Relaxed structures: NbCr2

One point defect at a time was put into NbCr2: Nb-on-Cr antisite; Nb vacancy. The perfect cell has 24 atoms. Its lattice was held, and the atoms relaxed.

A neutral Nb-on-Cr antisite in NbCr2 (Fd-3m), 24-atom cell, relaxed in PBEsol (Quantum ESPRESSO):
{"group": "R-3m", "cell": {"a": 9.713, "c": 11.896}, "sites": [["Cr", "9d", 0, 0.5, 0.5], ["Cr", "18f", 0, 0.2492, 0], ["Cr", "18h", 0.0855, 0.1711, 0.6725], ["Nb", "3b", 0, 0, 0.5], ["Nb", "6c", 0, 0, 0.1227], ["Nb", "18h", 0.004, 0.502, 0.8752]]}
